Relaxed structures: Zr3Nb2N5

Films of Zr3Nb2N5 were cut with (100) or (110) faces. Each has the bulk's composition, and bare surfaces. Indices refer to the conventional cell of the ordered crystal (C2/m). On the cubic axes of the simpler crystal in which Zr and Nb aren't told apart, (100) is of the type {211} and (110) is of the type {321}. The in-plane lattice was held at the bulk's, and all atoms relaxed.

Zr3Nb2N5 (C2/m), relaxed in r2SCAN+SOC:
{"group": "C2/m", "cell": {"a": 10.674, "b": 3.192, "c": 7.77, "beta": 119.24}, "sites": [["N", "2c", 0, 0, 0.5], ["N", "4i", 0.094, 0.5, 0.8946], ["N", "4i", 0.2011, 0, 0.2975], ["Nb", "4i", 0.2056, 0, 0.8201], ["Zr", "2a", 0, 0, 0], ["Zr", "4i", 0.0993, 0.5, 0.4051]]}

The (100) surface of Zr3Nb2N5 (C2/m), 13.8 Å film, relaxed in r2SCAN+SOC:
30
Lattice="7.7704 0 0 0 3.1924 0 0 0 25.9085" pbc="T T F"
N 3.988 1.596 6.659
Nb 0.002 1.596 6.83
Zr 5.082 0 7.227
N 1.277 0 7.324
Zr 2.56 1.596 8.169
N 6.432 1.596 8.393
N 3.911 0 9.172
Zr 0.001 0 9.256
N 1.354 1.596 10.23
Nb 5.107 1.596 10.196
Nb 2.741 0 11.05
N 6.463 0 11.111
Zr 0.026 1.596 12.022
N 3.882 1.596 12.066
N 1.292 0 12.954
Zr 5.177 0 12.954
N 6.472 1.596 13.842
Zr 2.558 1.596 13.887
N 3.89 0 14.798
Nb 7.613 0 14.858
N 1.23 1.596 15.678
Nb 5.246 1.596 15.713
Zr 2.583 0 16.652
N 6.442 0 16.737
N 3.922 1.596 17.515
Zr 0.024 1.596 17.74
N 1.306 0 18.584
Zr 5.272 0 18.681
Nb 2.581 1.596 19.079
N 6.366 1.596 19.25

The (110) surface of Zr3Nb2N5 (C2/m), 12.0 Å film, relaxed in r2SCAN:
40
Lattice="5.5717 -0.0152 0 -1.9153 6.8709 0 0 0 24.4016" pbc="T T F"
Zr 2.607 4.164 6.638
N 0.991 0.783 6.695
N 3.596 2.437 7.193
Nb -0.113 6.054 7.299
Zr 4.63 0.605 7.492
N 0.923 3.881 7.709
N 3.63 5.3 8.186
Nb 1.782 1.9 8.457
Zr -0.869 3.414 8.863
N 0.968 6.858 8.873
N -0.113 1.38 9.412
Zr 1.842 4.879 9.521
Nb -0.956 6.419 9.97
N 2.83 2.954 10.102
Zr 3.704 0.953 10.668
N -0.025 4.429 10.71
Nb 0.931 2.365 11.211
N 2.803 5.904 11.325
N 1.843 0.465 11.883
Zr 3.717 3.906 11.89
N 4.654 1.958 12.519
Zr 0.865 5.388 12.512
N 1.779 3.39 13.077
Nb -0.006 0.073 13.19
Zr 2.793 1.47 13.733
N -0.964 4.88 13.692
N 1.752 6.34 14.3
Nb -0.034 2.89 14.432
Zr 2.739 4.415 14.881
N 1.039 1.058 14.99
N 3.614 2.436 15.529
Zr -0.121 5.895 15.538
Nb 4.715 0.523 15.945
N 0.952 3.994 16.216
N 3.659 5.413 16.693
Zr 1.867 1.819 16.909
Nb -0.877 3.256 17.103
N 0.986 6.857 17.209
N -0.066 1.655 17.707
Zr 1.975 5.13 17.764

The (110) surface of Zr3Nb2N5 (C2/m), 12.0 Å film, relaxed in PBEsol:
40
Lattice="5.499 -0.0012 0 -1.8732 6.8315 0 0 0 24.4016" pbc="T T F"
N 1.015 0.781 6.721
Zr 2.627 4.173 6.666
N 3.571 2.438 7.209
Nb -0.064 5.996 7.333
Zr 4.604 0.614 7.575
N 0.922 3.871 7.705
N 3.616 5.296 8.211
Nb 1.784 1.925 8.435
N 2.829 0.008 8.896
Zr -0.844 3.402 8.891
N -0.068 1.38 9.447
Zr 1.84 4.871 9.533
Nb -0.929 6.355 10
N 2.779 2.937 10.107
Zr 3.668 0.959 10.689
N -0.004 4.405 10.724
Nb 0.918 2.37 11.236
N 2.8 5.885 11.332
N 1.803 0.468 11.871
Zr 3.667 3.889 11.89
N 4.616 1.959 12.53
Zr 0.878 5.37 12.511
N 1.746 3.374 13.069
Nb 0.002 0.058 13.166
Zr 2.75 1.469 13.712
N -0.95 4.855 13.678
N 1.766 6.322 14.294
Nb -0.025 2.905 14.401
Zr 2.705 4.388 14.869
N 0.988 1.048 14.955
N 3.589 2.419 15.506
Zr -0.11 5.858 15.51
Nb 4.634 0.502 15.966
N 0.929 3.963 16.191
N 3.623 5.388 16.697
Zr 1.815 1.813 16.827
Nb -0.89 3.264 17.069
N 0.974 6.821 17.192
N -0.096 1.647 17.681
Zr 1.918 5.086 17.736

The (110) surface of Zr3Nb2N5 (C2/m), 12.0 Å film, relaxed in r2SCAN+SOC:
40
Lattice="5.5702 -0.0151 0 -1.9147 6.8719 0 0 0 24.4016" pbc="T T F"
Zr 2.607 4.164 6.637
N 0.991 0.783 6.694
N 3.594 2.437 7.192
Nb -0.113 6.054 7.298
Zr 4.628 0.604 7.49
N 0.923 3.881 7.71
N 3.629 5.3 8.186
Nb 1.782 1.898 8.456
Zr -0.868 3.414 8.862
N 0.968 6.859 8.873
N -0.114 1.379 9.411
Zr 1.842 4.881 9.52
Nb -0.956 6.42 9.968
N 2.829 2.955 10.101
Zr 3.703 0.953 10.668
N -0.026 4.43 10.71
Nb 0.93 2.366 11.212
N 2.802 5.905 11.325
N 1.843 0.465 11.882
Zr 3.716 3.906 11.89
N 4.653 1.959 12.519
Zr 0.865 5.39 12.512
N 1.778 3.391 13.077
Nb -0.005 0.073 13.19
Zr 2.793 1.47 13.734
N -0.964 4.88 13.692
N 1.751 6.341 14.3
Nb -0.033 2.891 14.433
Zr 2.739 4.415 14.881
N 1.039 1.059 14.991
N 3.613 2.437 15.529
Zr -0.121 5.897 15.539
Nb 4.713 0.525 15.945
N 0.952 3.996 16.216
N 3.657 5.414 16.692
Zr 1.867 1.819 16.912
Nb -0.876 3.257 17.103
N 0.986 6.859 17.209
N -0.065 1.655 17.707
Zr 1.974 5.131 17.765
